Relaxed structures: ZnPo

Biaxial strain was applied to ZnPo in the (0001) plane. Positive strain is tensile. The atoms and the rest of the lattice relaxed, so that the only stress is the imposed one.

ZnPo (P63mc), relaxed in SG4 (VASP):
{"group": "P6_3mc", "cell": {"a": 4.426, "c": 7.28}, "sites": [["Po", "2b", "1/3", "2/3", 0.3748], ["Zn", "2b", "1/3", "2/3", 0.0012]]}

ZnPo (P63mc), relaxed in BLYP (VASP):
{"group": "P6_3mc", "cell": {"a": 4.624, "c": 7.62}, "sites": [["Po", "2b", "1/3", "2/3", 0.3748], ["Zn", "2b", "1/3", "2/3", 0.0012]]}

ZnPo (P63mc), relaxed in r2SCAN+SOC (our DFT code):
{"group": "P6_3mc", "cell": {"a": 4.48, "c": 7.387}, "sites": [["Po", "2b", "1/3", "2/3", 0.3746], ["Zn", "2b", "1/3", "2/3", 0.0014]]}

ZnPo (P63mc), relaxed in r2SCAN0 (VASP):
{"group": "P6_3mc", "cell": {"a": 4.451, "c": 7.29}, "sites": [["Po", "2b", "1/3", "2/3", 0.3751], ["Zn", "2b", "1/3", "2/3", 0.0009]]}

ZnPo (P63mc), relaxed in LDA (CP2K):
{"group": "P6_3mc", "cell": {"a": 4.389, "c": 7.233}, "sites": [["Po", "2b", "1/3", "2/3", 0.3747], ["Zn", "2b", "1/3", "2/3", 0.0013]]}

ZnPo (P63mc), +1% biaxial strain in the (0001) plane, relaxed in r2SCAN (our DFT code):
{"group": "P6_3mc", "cell": {"a": 4.507, "c": 7.308}, "sites": [["Po", "2b", "1/3", "2/3", 0.376], ["Zn", "2b", "1/3", "2/3", 0]]}

ZnPo (P63mc), +1% biaxial strain in the (0001) plane, relaxed in PBEsol (our DFT code):
{"group": "P6_3mc", "cell": {"a": 4.476, "c": 7.251}, "sites": [["Po", "2b", "1/3", "2/3", 0.376], ["Zn", "2b", "1/3", "2/3", 0]]}

ZnPo (P63mc), +1% biaxial strain in the (0001) plane, relaxed in SG4 (VASP):
{"group": "P6_3mc", "cell": {"a": 4.471, "c": 7.234}, "sites": [["Po", "2b", "1/3", "2/3", 0.3763], ["Zn", "2b", "1/3", "2/3", 0.9997]]}

ZnPo (P63mc), +1% biaxial strain in the (0001) plane, relaxed in BLYP (VASP):
{"group": "P6_3mc", "cell": {"a": 4.672, "c": 7.58}, "sites": [["Po", "2b", "1/3", "2/3", 0.3757], ["Zn", "2b", "1/3", "2/3", 0.0003]]}

ZnPo (P63mc), +1% biaxial strain in the (0001) plane, relaxed in r2SCAN+SOC (our DFT code):
{"group": "P6_3mc", "cell": {"a": 4.526, "c": 7.343}, "sites": [["Po", "2b", "1/3", "2/3", 0.376], ["Zn", "2b", "1/3", "2/3", 0]]}

ZnPo (P63mc), +1% biaxial strain in the (0001) plane, relaxed in r2SCAN0 (VASP):
{"group": "P6_3mc", "cell": {"a": 4.494, "c": 7.256}, "sites": [["Po", "2b", "1/3", "2/3", 0.3764], ["Zn", "2b", "1/3", "2/3", 0.9996]]}

ZnPo (P63mc), +1% biaxial strain in the (0001) plane, relaxed in HSE06 (VASP):
{"group": "P6_3mc", "cell": {"a": 4.527, "c": 7.324}, "sites": [["Po", "2b", "1/3", "2/3", 0.3762], ["Zn", "2b", "1/3", "2/3", 0.9998]]}

ZnPo (P63mc), +1% biaxial strain in the (0001) plane, relaxed in LDA (CP2K):
{"group": "P6_3mc", "cell": {"a": 4.436, "c": 7.185}, "sites": [["Po", "2b", "1/3", "2/3", 0.3762], ["Zn", "2b", "1/3", "2/3", 0.9998]]}

ZnPo (P63mc), +2% biaxial strain in the (0001) plane, relaxed in r2SCAN (our DFT code):
{"group": "P6_3mc", "cell": {"a": 4.551, "c": 7.268}, "sites": [["Po", "2b", "1/3", "2/3", 0.3771], ["Zn", "2b", "1/3", "2/3", 0.9989]]}

ZnPo (P63mc), +2% biaxial strain in the (0001) plane, relaxed in PBEsol (our DFT code):
{"group": "P6_3mc", "cell": {"a": 4.52, "c": 7.205}, "sites": [["Po", "2b", "1/3", "2/3", 0.3773], ["Zn", "2b", "1/3", "2/3", 0.9987]]}

ZnPo (P63mc), +2% biaxial strain in the (0001) plane, relaxed in SG4 (VASP):
{"group": "P6_3mc", "cell": {"a": 4.515, "c": 7.184}, "sites": [["Po", "2b", "1/3", "2/3", 0.3778], ["Zn", "2b", "1/3", "2/3", 0.9982]]}

ZnPo (P63mc), +2% biaxial strain in the (0001) plane, relaxed in BLYP (VASP):
{"group": "P6_3mc", "cell": {"a": 4.718, "c": 7.543}, "sites": [["Po", "2b", "1/3", "2/3", 0.3766], ["Zn", "2b", "1/3", "2/3", 0.9994]]}

ZnPo (P63mc), +2% biaxial strain in the (0001) plane, relaxed in r2SCAN+SOC (our DFT code):
{"group": "P6_3mc", "cell": {"a": 4.57, "c": 7.301}, "sites": [["Po", "2b", "1/3", "2/3", 0.3772], ["Zn", "2b", "1/3", "2/3", 0.9988]]}

ZnPo (P63mc), +2% biaxial strain in the (0001) plane, relaxed in r2SCAN0 (VASP):
{"group": "P6_3mc", "cell": {"a": 4.538, "c": 7.225}, "sites": [["Po", "2b", "1/3", "2/3", 0.3772], ["Zn", "2b", "1/3", "2/3", 0.9988]]}

ZnPo (P63mc), +2% biaxial strain in the (0001) plane, relaxed in HSE06 (VASP):
{"group": "P6_3mc", "cell": {"a": 4.572, "c": 7.301}, "sites": [["Po", "2b", "1/3", "2/3", 0.377], ["Zn", "2b", "1/3", "2/3", 0.999]]}

ZnPo (P63mc), +2% biaxial strain in the (0001) plane, relaxed in LDA (CP2K):
{"group": "P6_3mc", "cell": {"a": 4.479, "c": 7.14}, "sites": [["Po", "2b", "1/3", "2/3", 0.3776], ["Zn", "2b", "1/3", "2/3", 0.9984]]}

ZnPo (P63mc), +3% biaxial strain in the (0001) plane, relaxed in r2SCAN (our DFT code):
{"group": "P6_3mc", "cell": {"a": 4.596, "c": 7.229}, "sites": [["Po", "2b", "1/3", "2/3", 0.3781], ["Zn", "2b", "1/3", "2/3", 0.9979]]}

ZnPo (P63mc), +3% biaxial strain in the (0001) plane, relaxed in PBEsol (our DFT code):
{"group": "P6_3mc", "cell": {"a": 4.564, "c": 7.164}, "sites": [["Po", "2b", "1/3", "2/3", 0.3787], ["Zn", "2b", "1/3", "2/3", 0.9973]]}

ZnPo (P63mc), +3% biaxial strain in the (0001) plane, relaxed in SG4 (VASP):
{"group": "P6_3mc", "cell": {"a": 4.559, "c": 7.141}, "sites": [["Po", "2b", "1/3", "2/3", 0.3791], ["Zn", "2b", "1/3", "2/3", 0.9969]]}

ZnPo (P63mc), +3% biaxial strain in the (0001) plane, relaxed in BLYP (VASP):
{"group": "P6_3mc", "cell": {"a": 4.764, "c": 7.509}, "sites": [["Po", "2b", "1/3", "2/3", 0.3773], ["Zn", "2b", "1/3", "2/3", 0.9987]]}

ZnPo (P63mc), +3% biaxial strain in the (0001) plane, relaxed in r2SCAN+SOC (our DFT code):
{"group": "P6_3mc", "cell": {"a": 4.615, "c": 7.262}, "sites": [["Po", "2b", "1/3", "2/3", 0.3783], ["Zn", "2b", "1/3", "2/3", 0.9977]]}

ZnPo (P63mc), +3% biaxial strain in the (0001) plane, relaxed in r2SCAN0 (VASP):
{"group": "P6_3mc", "cell": {"a": 4.583, "c": 7.189}, "sites": [["Po", "2b", "1/3", "2/3", 0.378], ["Zn", "2b", "1/3", "2/3", 0.998]]}

ZnPo (P63mc), +3% biaxial strain in the (0001) plane, relaxed in HSE06 (VASP):
{"group": "P6_3mc", "cell": {"a": 4.617, "c": 7.257}, "sites": [["Po", "2b", "1/3", "2/3", 0.3778], ["Zn", "2b", "1/3", "2/3", 0.9982]]}

ZnPo (P63mc), +3% biaxial strain in the (0001) plane, relaxed in LDA (CP2K):
{"group": "P6_3mc", "cell": {"a": 4.523, "c": 7.101}, "sites": [["Po", "2b", "1/3", "2/3", 0.3787], ["Zn", "2b", "1/3", "2/3", 0.9973]]}

ZnPo (P63mc), +3% biaxial strain in the (0001) plane, other dimensions held, relaxed in r2SCAN (our DFT code):
{"group": "P6_3mc", "cell": {"a": 4.596, "c": 7.347}, "sites": [["Po", "2b", "1/3", "2/3", 0.3769], ["Zn", "2b", "1/3", "2/3", 0.9991]]}

ZnPo (P63mc), +3% biaxial strain in the (0001) plane, other dimensions held, relaxed in PBEsol (our DFT code):
{"group": "P6_3mc", "cell": {"a": 4.564, "c": 7.295}, "sites": [["Po", "2b", "1/3", "2/3", 0.3772], ["Zn", "2b", "1/3", "2/3", 0.9988]]}

ZnPo (P63mc), +3% biaxial strain in the (0001) plane, other dimensions held, relaxed in SG4 (VASP):
{"group": "P6_3mc", "cell": {"a": 4.559, "c": 7.281}, "sites": [["Po", "2b", "1/3", "2/3", 0.3773], ["Zn", "2b", "1/3", "2/3", 0.9987]]}

ZnPo (P63mc), +3% biaxial strain in the (0001) plane, other dimensions held, relaxed in BLYP (VASP):
{"group": "P6_3mc", "cell": {"a": 4.764, "c": 7.619}, "sites": [["Po", "2b", "1/3", "2/3", 0.3764], ["Zn", "2b", "1/3", "2/3", 0.9996]]}

ZnPo (P63mc), +3% biaxial strain in the (0001) plane, other dimensions held, relaxed in r2SCAN+SOC (our DFT code):
{"group": "P6_3mc", "cell": {"a": 4.615, "c": 7.385}, "sites": [["Po", "2b", "1/3", "2/3", 0.3769], ["Zn", "2b", "1/3", "2/3", 0.9991]]}

ZnPo (P63mc), +3% biaxial strain in the (0001) plane, other dimensions held, relaxed in r2SCAN0 (VASP):
{"group": "P6_3mc", "cell": {"a": 4.583, "c": 7.293}, "sites": [["Po", "2b", "1/3", "2/3", 0.3768], ["Zn", "2b", "1/3", "2/3", 0.9992]]}

ZnPo (P63mc), +3% biaxial strain in the (0001) plane, other dimensions held, relaxed in HSE06 (VASP):
{"group": "P6_3mc", "cell": {"a": 4.617, "c": 7.363}, "sites": [["Po", "2b", "1/3", "2/3", 0.3765], ["Zn", "2b", "1/3", "2/3", 0.9995]]}

ZnPo (P63mc), +3% biaxial strain in the (0001) plane, other dimensions held, relaxed in LDA (CP2K):
{"group": "P6_3mc", "cell": {"a": 4.523, "c": 7.229}, "sites": [["Po", "2b", "1/3", "2/3", 0.3772], ["Zn", "2b", "1/3", "2/3", 0.9988]]}
